Monoclinic Mg3CdZn4S8 from first principles

This crystal was built from Mg3CdZn4O8 (Pm; itself made from ZnO by substitution) by replacing O by S.

PBE: plane-wave DFT (VASP), gave the structure
HSE06@PBE: hybrid DFT (GPAW), at the PBE geometry
MACE-MPA-0: machine-learned potential, relaxed for itself

Computing times, on virtual CPUs of a shared server
Method | k-points | One run
PBE (VASP) | 4×7×2 | not given
mBJ (VASP) | 4×7×2 | not given
HSE06@PBE (GPAW) | 2×4×1 | 4.8 min on 6 CPUs
MACE-MPA-0 | n/a | under 1 s on 1 CPU
One run is the wall time to compute the 16-atom cell from scratch, at fixed geometry with those k-points, plus any analysis of its bands, orbitals and charges, which differs between methods.

The formation energy's elemental references include the S8 molecule.

The crystal is monoclinic (Pm). Its primitive cell in extended XYZ format, in Å:
16
Lattice="6.8556 0 0.0148 0 3.9587 0 0.0206 0 12.9583" pbc="T T T"
S 5.74 1.979 5.755
S 1.1 1.979 2.464
S 5.784 1.979 12.07
S 1.213 1.979 8.893
S 2.281 0 5.778
S 4.636 0 2.645
S 2.254 0 12.045
S 4.519 0 8.845
Mg 1.163 1.979 12.944
Mg 5.714 1.979 9.633
Mg 2.264 0 3.325
Zn 5.755 1.979 3.371
Zn 1.167 1.979 6.532
Zn 2.302 0 9.664
Zn 4.567 0 6.483
Cd 4.562 0 0.092

At 0 K, MACE-MPA-0 finds no imaginary vibration in a supercell of 64 atoms.

Property | Method and value
Band gap (eV) | PBE gives 2.20, HSE06@PBE gives 3.23
Formation energy (eV/atom) | PBE gives −0.999, MACE-MPA-0 gives −1.008
Volume per atom (Å³) | PBE gives 21.98, MACE-MPA-0 gives 22.02
Bulk modulus (GPa) | MACE-MPA-0 gives 61
Harmonic-mean electron mass (m_e) | PBE gives 0.203
Harmonic-mean hole mass (m_e) | PBE gives 0.56

In PBE the gap is direct; the valence edge is mainly S p; the conduction edge is mainly S s and Zn s. mBJ in the program VASP disagrees on the harmonic-mean hole mass, giving 0.85 m_e.